Monoclinic TiNbGeSi3 from first principles

The starting structure is that of TiSi2 (Fddd), with 1/4 of the Si replaced by Ge and 1/2 of the Ti replaced by Nb in one ordered arrangement.

We optimised the atoms and lattice with plane-wave PBEsol in Quantum ESPRESSO, keeping the symmetry. For comparison we relaxed it with the machine-learned potential SevenNet-0.

Computing times, on virtual CPUs of a shared server
Method | k-points | One run
PBEsol (Quantum ESPRESSO) | 11×11×9 | 2.7 min on 8 CPUs
r2SCAN (VASP) | 11×11×9 | not given
SevenNet-0 | n/a | under 1 s on 1 CPU
One run is the wall time to compute the 6-atom cell from scratch, at fixed geometry with those k-points, plus any analysis of its bands, orbitals and charges, which differs between methods.

The density of states is a broadened average over interpolated bands, and can be 20% or more from the value at the Fermi level itself.

Formation energy (eV/atom): PBEsol gives −0.602, SevenNet-0 gives −0.528
Volume per atom (Å³): PBEsol gives 14.48, SevenNet-0 gives 15.01
Bulk modulus (GPa): SevenNet-0 gives 140
Density of states at E_F (states/eV per atom): PBEsol gives 0.26

It has no band gap in PBEsol, and the states at the Fermi level are mainly Ti d and Nb d.

At 0 K, SevenNet-0 finds no imaginary vibration in a supercell of 48 atoms.

The crystal is monoclinic (C2). Its primitive cell in POSCAR format:
TiNbGeSi3
1.0
2.4122 -4.1663 0.0007
2.4122 4.1663 0.0007
-2.4045 0 4.3205
Si Ti Ge Nb
3 1 1 1
Direct
0.8391 0.1609 0
0.164 0.836 0
0.4063 0.5937 0.5
0.7506 0.2494 0.5
0.0914 0.9086 0.5
0.4985 0.5015 0